Relaxed structures: NaB6C

Biaxial strain was applied to NaB6C in the (001) plane. Positive strain is tensile. The atoms and the rest of the lattice relaxed, so that the only stress is the imposed one.

NaB6C (Amm2), relaxed in HSE06 (VASP):
{"group": "Amm2", "cell": {"a": 4.735, "b": 9.476, "c": 5.687}, "sites": [["B", "4c", 0.3171, 0, 0.5767], ["B", "4c", 0.3187, 0, 0.0603], ["B", "4e", 0.5, 0.1645, 0.4837], ["B", "4e", 0.5, 0.1657, 0.1576], ["B", "8f", 0.1965, 0.0904, 0.3192], ["C", "4c", 0.1445, 0, 0.8163], ["Na", "4d", 0, 0.2171, 0.0011]]}

NaB6C (Amm2), +1% biaxial strain in the (001) plane, relaxed in HSE06 (VASP):
{"group": "Amm2", "cell": {"a": 4.782, "b": 9.57, "c": 5.672}, "sites": [["B", "4c", 0.3175, 0, 0.5776], ["B", "4c", 0.3189, 0, 0.0601], ["B", "4e", 0.5, 0.1639, 0.4844], ["B", "4e", 0.5, 0.1651, 0.1575], ["B", "8f", 0.1971, 0.0898, 0.3196], ["C", "4c", 0.1435, 0, 0.8166], ["Na", "4d", 0, 0.2165, 0.9986]]}

NaB6C (Amm2), +1% biaxial strain in the (001) plane, relaxed in PBEsol (VASP):
{"group": "Amm2", "cell": {"a": 4.791, "b": 9.565, "c": 5.674}, "sites": [["B", "4c", 0.3176, 0, 0.5777], ["B", "4c", 0.319, 0, 0.0601], ["B", "4e", 0.5, 0.1642, 0.4847], ["B", "4e", 0.5, 0.1653, 0.1575], ["B", "8f", 0.1972, 0.0899, 0.3197], ["C", "4c", 0.1443, 0, 0.8167], ["Na", "4d", 0, 0.2161, 0.9979]]}

NaB6C (Amm2), +1% biaxial strain in the (001) plane, relaxed in r2SCAN (VASP):
{"group": "Amm2", "cell": {"a": 4.796, "b": 9.582, "c": 5.686}, "sites": [["B", "4c", 0.3175, 0, 0.5779], ["B", "4c", 0.319, 0, 0.0599], ["B", "4e", 0.5, 0.1642, 0.4844], ["B", "4e", 0.5, 0.1653, 0.1575], ["B", "8f", 0.1971, 0.0898, 0.3197], ["C", "4c", 0.1438, 0, 0.8166], ["Na", "4d", 0, 0.216, 0.9984]]}

NaB6C (Amm2), +2% biaxial strain in the (001) plane, relaxed in HSE06 (VASP):
{"group": "Amm2", "cell": {"a": 4.829, "b": 9.665, "c": 5.659}, "sites": [["B", "4c", 0.3179, 0, 0.5785], ["B", "4c", 0.3192, 0, 0.0599], ["B", "4e", 0.5, 0.1633, 0.4851], ["B", "4e", 0.5, 0.1644, 0.1574], ["B", "8f", 0.1978, 0.0891, 0.3201], ["C", "4c", 0.1424, 0, 0.817], ["Na", "4d", 0, 0.2159, 0.9961]]}

NaB6C (Amm2), +2% biaxial strain in the (001) plane, relaxed in PBEsol (VASP):
{"group": "Amm2", "cell": {"a": 4.838, "b": 9.66, "c": 5.659}, "sites": [["B", "4c", 0.318, 0, 0.5787], ["B", "4c", 0.3192, 0, 0.0599], ["B", "4e", 0.5, 0.1635, 0.4854], ["B", "4e", 0.5, 0.1646, 0.1574], ["B", "8f", 0.1979, 0.0893, 0.3202], ["C", "4c", 0.1433, 0, 0.8171], ["Na", "4d", 0, 0.2155, 0.9953]]}

NaB6C (Amm2), +2% biaxial strain in the (001) plane, relaxed in r2SCAN (VASP):
{"group": "Amm2", "cell": {"a": 4.843, "b": 9.677, "c": 5.672}, "sites": [["B", "4c", 0.3179, 0, 0.5789], ["B", "4c", 0.3192, 0, 0.0598], ["B", "4e", 0.5, 0.1636, 0.4852], ["B", "4e", 0.5, 0.1647, 0.1575], ["B", "8f", 0.1979, 0.0892, 0.3202], ["C", "4c", 0.1428, 0, 0.817], ["Na", "4d", 0, 0.2152, 0.9953]]}

NaB6C (Amm2), +3% biaxial strain in the (001) plane, relaxed in HSE06 (VASP):
{"group": "Amm2", "cell": {"a": 4.877, "b": 9.76, "c": 5.646}, "sites": [["B", "4c", 0.3182, 0, 0.5795], ["B", "4c", 0.3193, 0, 0.0597], ["B", "4e", 0.5, 0.1627, 0.4857], ["B", "4e", 0.5, 0.1637, 0.1574], ["B", "8f", 0.1985, 0.0885, 0.3205], ["C", "4c", 0.1414, 0, 0.8173], ["Na", "4d", 0, 0.2153, 0.9936]]}

NaB6C (Amm2), +3% biaxial strain in the (001) plane, relaxed in PBEsol (VASP):
{"group": "Amm2", "cell": {"a": 4.886, "b": 9.755, "c": 5.645}, "sites": [["B", "4c", 0.3184, 0, 0.5796], ["B", "4c", 0.3195, 0, 0.0597], ["B", "4e", 0.5, 0.1629, 0.486], ["B", "4e", 0.5, 0.1639, 0.1573], ["B", "8f", 0.1987, 0.0887, 0.3206], ["C", "4c", 0.1422, 0, 0.8174], ["Na", "4d", 0, 0.2149, 0.9927]]}

NaB6C (Amm2), +3% biaxial strain in the (001) plane, relaxed in r2SCAN (VASP):
{"group": "Amm2", "cell": {"a": 4.89, "b": 9.772, "c": 5.66}, "sites": [["B", "4c", 0.3182, 0, 0.5797], ["B", "4c", 0.3194, 0, 0.0595], ["B", "4e", 0.5, 0.1629, 0.4856], ["B", "4e", 0.5, 0.1639, 0.1574], ["B", "8f", 0.1987, 0.0886, 0.3205], ["C", "4c", 0.1418, 0, 0.8173], ["Na", "4d", 0, 0.2148, 0.9935]]}

NaB6C (Amm2), +3% biaxial strain in the (001) plane, other dimensions held, relaxed in HSE06 (VASP):
{"group": "Amm2", "cell": {"a": 4.877, "b": 9.76, "c": 5.687}, "sites": [["B", "4c", 0.3179, 0, 0.579], ["B", "4c", 0.3192, 0, 0.0598], ["B", "4e", 0.5, 0.1626, 0.485], ["B", "4e", 0.5, 0.1637, 0.1576], ["B", "8f", 0.1985, 0.0886, 0.3202], ["C", "4c", 0.1416, 0, 0.8171], ["Na", "4d", 0, 0.2157, 0.9952]]}

NaB6C (Amm2), +3% biaxial strain in the (001) plane, other dimensions held, relaxed in PBEsol (VASP):
{"group": "Amm2", "cell": {"a": 4.886, "b": 9.755, "c": 5.69}, "sites": [["B", "4c", 0.3181, 0, 0.5792], ["B", "4c", 0.3193, 0, 0.0598], ["B", "4e", 0.5, 0.1629, 0.4852], ["B", "4e", 0.5, 0.1639, 0.1576], ["B", "8f", 0.1987, 0.0887, 0.3203], ["C", "4c", 0.1424, 0, 0.8172], ["Na", "4d", 0, 0.2153, 0.9945]]}

NaB6C (Amm2), +3% biaxial strain in the (001) plane, other dimensions held, relaxed in r2SCAN (VASP):
{"group": "Amm2", "cell": {"a": 4.89, "b": 9.772, "c": 5.7}, "sites": [["B", "4c", 0.3179, 0, 0.5794], ["B", "4c", 0.3193, 0, 0.0596], ["B", "4e", 0.5, 0.1629, 0.485], ["B", "4e", 0.5, 0.1639, 0.1577], ["B", "8f", 0.1987, 0.0886, 0.3203], ["C", "4c", 0.142, 0, 0.8172], ["Na", "4d", 0, 0.215, 0.9945]]}
